Relaxed structures: Ga2AsSb

The amount of Sn in Ga2AsSb was varied, by putting it in place of one Sb atom in cells of 28 and 16 atoms. In each cell the atoms and the lattice relaxed.

Sn substituting for Sb in Ga2AsSb (R3m), 14.3% Sn, relaxed in PBE (GPAW):
{"group": "R3", "cell": {"a": 11.173, "c": 20.95}, "sites": [["As", "3a", 0, 0, 0.7321], ["As", "9b", 0.0473, 0.2377, 0.3999], ["As", "9b", 0.1418, 0.7145, 0.732], ["Ga", "3a", 0, 0, 0.3601], ["Ga", "3a", 0, 0, 0.8514], ["Ga", "9b", 0.0473, 0.2393, 0.5188], ["Ga", "9b", 0.0477, 0.2383, 0.0287], ["Ga", "9b", 0.1436, 0.7159, 0.3613], ["Ga", "9b", 0.1461, 0.7132, 0.851], ["Sb", "9b", 0.0498, 0.2389, 0.8998], ["Sb", "9b", 0.1419, 0.714, 0.2326], ["Sn", "3a", 0, 0, 0.2342]]}

Sn substituting for Sb in Ga2AsSb (R3m), 25% Sn, relaxed in PBE (GPAW):
{"group": "R3m", "cell": {"a": 8.414, "c": 21.09}, "sites": [["As", "3a", 0, 0, 0.1238], ["As", "9b", 0.0017, 0.5009, 0.1246], ["Ga", "3a", 0, 0, 0.0047], ["Ga", "3a", 0, 0, 0.4974], ["Ga", "9b", 0.0006, 0.5003, 0.4953], ["Ga", "9b", 0.1696, 0.3392, 0.3401], ["Sb", "9b", 0.168, 0.3361, 0.9574], ["Sn", "3a", 0, 0, 0.6218]]}
